Relaxed structures: HfTiAuCu

In HfTiAuCu, every Au atom was replaced by Zn, Pd or Ag. Each began in the structure of HfTiAuCu, and the atoms and the lattice relaxed within its symmetry.

HfTiAuCu (P4mm), relaxed in LDA (VASP):
{"group": "P4mm", "cell": {"a": 3.246, "c": 6.034}, "sites": [["Au", "1a", 0, 0, 0.5256], ["Cu", "1b", 0.5, 0.5, 0.7601], ["Hf", "1a", 0, 0, 0.9998], ["Ti", "1b", 0.5, 0.5, 0.2903]]}

HfTiAuCu (P4mm), relaxed in mBEEF (VASP):
{"group": "P4mm", "cell": {"a": 3.272, "c": 6.113}, "sites": [["Au", "1a", 0, 0, 0.527], ["Cu", "1b", 0.5, 0.5, 0.7584], ["Hf", "1a", 0, 0, 0.9991], ["Ti", "1b", 0.5, 0.5, 0.2912]]}

HfTiZnCu (P4mm), relaxed in PBEsol (our DFT code):
{"group": "P4mm", "cell": {"a": 3.164, "c": 6.277}, "sites": [["Cu", "1b", 0.5, 0.5, 0.7399], ["Hf", "1a", 0, 0, 0.003], ["Ti", "1b", 0.5, 0.5, 0.2941], ["Zn", "1a", 0, 0, 0.5388]]}

HfTiZnCu (P4mm), relaxed in LDA (VASP):
{"group": "P4mm", "cell": {"a": 3.139, "c": 6.172}, "sites": [["Cu", "1b", 0.5, 0.5, 0.74], ["Hf", "1a", 0, 0, 0.003], ["Ti", "1b", 0.5, 0.5, 0.2948], ["Zn", "1a", 0, 0, 0.5379]]}

HfTiZnCu (P4mm), relaxed in mBEEF (VASP):
{"group": "P4mm", "cell": {"a": 3.14, "c": 6.442}, "sites": [["Cu", "1b", 0.5, 0.5, 0.7409], ["Hf", "1a", 0, 0, 0.0017], ["Ti", "1b", 0.5, 0.5, 0.2907], ["Zn", "1a", 0, 0, 0.5425]]}

HfTiPdCu (P4mm), relaxed in LDA (VASP):
{"group": "P4mm", "cell": {"a": 3.18, "c": 6.041}, "sites": [["Cu", "1b", 0.5, 0.5, 0.7538], ["Hf", "1a", 0, 0, 0.9987], ["Pd", "1a", 0, 0, 0.5252], ["Ti", "1b", 0.5, 0.5, 0.2981]]}

HfTiPdCu (P4mm), relaxed in mBEEF (VASP):
{"group": "P4mm", "cell": {"a": 3.209, "c": 6.139}, "sites": [["Cu", "1b", 0.5, 0.5, 0.7545], ["Hf", "1a", 0, 0, 0.998], ["Pd", "1a", 0, 0, 0.5254], ["Ti", "1b", 0.5, 0.5, 0.298]]}

HfTiAgCu (P4mm), relaxed in PBEsol (our DFT code):
{"group": "P4mm", "cell": {"a": 3.249, "c": 6.2}, "sites": [["Ag", "1a", 0, 0, 0.5313], ["Cu", "1b", 0.5, 0.5, 0.7584], ["Hf", "1a", 0, 0, 0.9998], ["Ti", "1b", 0.5, 0.5, 0.2863]]}

HfTiAgCu (P4mm), relaxed in LDA (VASP):
{"group": "P4mm", "cell": {"a": 3.214, "c": 6.131}, "sites": [["Ag", "1a", 0, 0, 0.5315], ["Cu", "1b", 0.5, 0.5, 0.7584], ["Hf", "1a", 0, 0, 0.9998], ["Ti", "1b", 0.5, 0.5, 0.2861]]}

HfTiAgCu (P4mm), relaxed in mBEEF (VASP):
{"group": "P4mm", "cell": {"a": 3.245, "c": 6.269}, "sites": [["Ag", "1a", 0, 0, 0.5319], ["Cu", "1b", 0.5, 0.5, 0.7608], ["Hf", "1a", 0, 0, 0.9991], ["Ti", "1b", 0.5, 0.5, 0.284]]}

HfTiZnCu (P4mm), held on the lattice of HfTiAuCu, relaxed in r2SCAN (our DFT code):
{"group": "P4mm", "cell": {"a": 3.302, "c": 6.135}, "sites": [["Cu", "1b", 0.5, 0.5, 0.7449], ["Hf", "1a", 0, 0, 0.0038], ["Ti", "1b", 0.5, 0.5, 0.2944], ["Zn", "1a", 0, 0, 0.5327]]}

HfTiZnCu (P4mm), held on the lattice of HfTiAuCu, relaxed in PBEsol (our DFT code):
{"group": "P4mm", "cell": {"a": 3.276, "c": 6.094}, "sites": [["Cu", "1b", 0.5, 0.5, 0.7445], ["Hf", "1a", 0, 0, 0.0041], ["Ti", "1b", 0.5, 0.5, 0.2947], ["Zn", "1a", 0, 0, 0.5325]]}

HfTiZnCu (P4mm), held on the lattice of HfTiAuCu, relaxed in LDA (VASP):
{"group": "P4mm", "cell": {"a": 3.246, "c": 6.033}, "sites": [["Cu", "1b", 0.5, 0.5, 0.7443], ["Hf", "1a", 0, 0, 0.0039], ["Ti", "1b", 0.5, 0.5, 0.2952], ["Zn", "1a", 0, 0, 0.5324]]}

HfTiZnCu (P4mm), held on the lattice of HfTiAuCu, relaxed in mBEEF (VASP):
{"group": "P4mm", "cell": {"a": 3.272, "c": 6.111}, "sites": [["Cu", "1b", 0.5, 0.5, 0.7479], ["Hf", "1a", 0, 0, 0.0041], ["Ti", "1b", 0.5, 0.5, 0.2921], ["Zn", "1a", 0, 0, 0.5317]]}
